Relaxed structures: BaMg2Sb2

One point defect at a time was put into BaMg2Sb2: Sb vacancy; Ba vacancy. The perfect cell has 45 atoms. Its lattice was held, and the atoms relaxed.

A neutral Sb vacancy in BaMg2Sb2 (I4/mmm), 45-atom cell, spin-polarized, relaxed in r2SCAN:
{"group": "I4mm", "cell": {"a": 13.719, "c": 14.813}, "sites": [["Ba", "2a", 0, 0, 0.6642], ["Ba", "8c", 0.173, 0.173, 0.1738], ["Ba", "8d", 0, 0.3321, 0.6676], ["Mg", "4b", 0, 0.5, 0.4233], ["Mg", "8d", 0, 0.1607, 0.9134], ["Mg", "8d", 0, 0.1665, 0.4101], ["Mg", "16e", 0.1654, 0.3321, 0.9179], ["Sb", "2a", 0, 0, 0.2835], ["Sb", "8c", 0.1643, 0.1643, 0.5304], ["Sb", "8c", 0.1666, 0.1666, 0.7975], ["Sb", "8d", 0, 0.3241, 0.0369], ["Sb", "8d", 0, 0.3381, 0.3013]]}

A neutral Sb vacancy in BaMg2Sb2 (I4/mmm), 45-atom cell, spin-polarized, relaxed in PBEsol:
{"group": "I4mm", "cell": {"a": 13.59, "c": 14.5}, "sites": [["Ba", "2a", 0, 0, 0.6647], ["Ba", "8c", 0.1726, 0.1726, 0.1742], ["Ba", "8d", 0, 0.3318, 0.6671], ["Mg", "4b", 0, 0.5, 0.4245], ["Mg", "8d", 0, 0.1609, 0.9145], ["Mg", "8d", 0, 0.1663, 0.4091], ["Mg", "16e", 0.1652, 0.3321, 0.918], ["Sb", "2a", 0, 0, 0.2778], ["Sb", "8c", 0.1639, 0.1639, 0.5344], ["Sb", "8c", 0.1663, 0.1663, 0.7934], ["Sb", "8d", 0, 0.3242, 0.0418], ["Sb", "8d", 0, 0.3389, 0.297]]}

A neutral Ba vacancy in BaMg2Sb2 (I4/mmm), 45-atom cell, relaxed in r2SCAN:
{"group": "I4/mmm", "cell": {"a": 13.719, "c": 14.813}, "sites": [["Ba", "8h", 0.1659, 0.1659, 0.5], ["Ba", "8i", 0, 0.3239, 0], ["Mg", "4d", 0, 0.5, 0.25], ["Mg", "16k", 0.1669, 0.3331, 0.25], ["Mg", "16n", 0, 0.166, 0.2455], ["Sb", "4e", 0, 0, 0.3649], ["Sb", "16m", 0.1688, 0.1688, 0.1304], ["Sb", "16n", 0, 0.3325, 0.3676]]}

A neutral Ba vacancy in BaMg2Sb2 (I4/mmm), 45-atom cell, relaxed in PBEsol:
{"group": "I4/mmm", "cell": {"a": 13.59, "c": 14.5}, "sites": [["Ba", "8h", 0.1654, 0.1654, 0.5], ["Ba", "8i", 0, 0.3272, 0], ["Mg", "4d", 0, 0.5, 0.25], ["Mg", "16k", 0.1672, 0.3328, 0.25], ["Mg", "16n", 0, 0.1662, 0.2448], ["Sb", "4e", 0, 0, 0.3685], ["Sb", "16m", 0.1687, 0.1687, 0.1249], ["Sb", "16n", 0, 0.3324, 0.372]]}
